Relaxed structures: Ru2Ge3

In Ru2Ge3, one Ru atom in 16 (site 1 of 3) was replaced by Tc or Ag. All runs used one cell of 40 atoms, in which the atoms and the lattice relaxed.

Tc substituting for Ru (site 1 of 3) in Ru2Ge3 (P-4c2), 1 in 16, relaxed in r2SCAN:
{"group": "I222", "cell": {"a": 8.124, "b": 8.128, "c": 18.536}, "sites": [["Ge", "4g", 0, 0.3268, 0], ["Ge", "4h", 0, 0.3257, 0.5], ["Ge", "8k", 0.0614, 0.2135, 0.1652], ["Ge", "8k", 0.0674, 0.2191, 0.6692], ["Ge", "8k", 0.173, 0.4989, 0.2496], ["Ge", "8k", 0.2156, 0.0629, 0.4167], ["Ge", "8k", 0.2187, 0.0676, 0.9181], ["Ru", "2c", 0, 0, 0.5], ["Ru", "4i", 0, 0, 0.2497], ["Ru", "4j", 0, 0.5, 0.125], ["Ru", "4j", 0, 0.5, 0.3748], ["Ru", "8k", 0.249, 0.2486, 0.563], ["Ru", "8k", 0.2491, 0.2493, 0.3123], ["Tc", "2a", 0, 0, 0]]}

Tc substituting for Ru (site 1 of 3) in Ru2Ge3 (P-4c2), 1 in 16, relaxed in PBEsol:
{"group": "I222", "cell": {"a": 8.09, "b": 8.092, "c": 18.435}, "sites": [["Ge", "4g", 0, 0.3272, 0], ["Ge", "4h", 0, 0.3269, 0.5], ["Ge", "8k", 0.0629, 0.2136, 0.1654], ["Ge", "8k", 0.0676, 0.2181, 0.6687], ["Ge", "8k", 0.1723, 0.499, 0.2496], ["Ge", "8k", 0.2155, 0.0645, 0.4168], ["Ge", "8k", 0.2179, 0.0679, 0.9177], ["Ru", "2c", 0, 0, 0.5], ["Ru", "4i", 0, 0, 0.2498], ["Ru", "4j", 0, 0.5, 0.125], ["Ru", "4j", 0, 0.5, 0.3748], ["Ru", "8k", 0.2489, 0.2485, 0.5623], ["Ru", "8k", 0.2491, 0.2493, 0.3117], ["Tc", "2a", 0, 0, 0]]}

Ag substituting for Ru (site 1 of 3) in Ru2Ge3 (P-4c2), 1 in 16, relaxed in r2SCAN:
{"group": "I222", "cell": {"a": 8.164, "b": 8.176, "c": 18.528}, "sites": [["Ag", "2c", 0, 0, 0.5], ["Ge", "4e", 0.1817, 0.5, 0.5], ["Ge", "4f", 0.1608, 0.5, 0], ["Ge", "8k", 0.0046, 0.3281, 0.7509], ["Ge", "8k", 0.0503, 0.2063, 0.0898], ["Ge", "8k", 0.0807, 0.2348, 0.5787], ["Ge", "8k", 0.2087, 0.0571, 0.3355], ["Ge", "8k", 0.2288, 0.0758, 0.8261], ["Ru", "2a", 0, 0, 0], ["Ru", "4i", 0, 0, 0.2481], ["Ru", "4j", 0, 0.5, 0.1249], ["Ru", "4j", 0, 0.5, 0.3755], ["Ru", "8k", 0.2452, 0.247, 0.4362], ["Ru", "8k", 0.2475, 0.2513, 0.189]]}

Ag substituting for Ru (site 1 of 3) in Ru2Ge3 (P-4c2), 1 in 16, relaxed in PBEsol:
{"group": "I222", "cell": {"a": 8.129, "b": 8.133, "c": 18.434}, "sites": [["Ag", "2c", 0, 0, 0.5], ["Ge", "4e", 0.1795, 0.5, 0.5], ["Ge", "4f", 0.1615, 0.5, 0], ["Ge", "8k", 0.0042, 0.3286, 0.7509], ["Ge", "8k", 0.0539, 0.2076, 0.0886], ["Ge", "8k", 0.0794, 0.2321, 0.5796], ["Ge", "8k", 0.2099, 0.06, 0.3347], ["Ge", "8k", 0.2265, 0.0744, 0.8273], ["Ru", "2a", 0, 0, 0], ["Ru", "4i", 0, 0, 0.2483], ["Ru", "4j", 0, 0.5, 0.1249], ["Ru", "4j", 0, 0.5, 0.3753], ["Ru", "8k", 0.2459, 0.2478, 0.4369], ["Ru", "8k", 0.2479, 0.251, 0.1894]]}
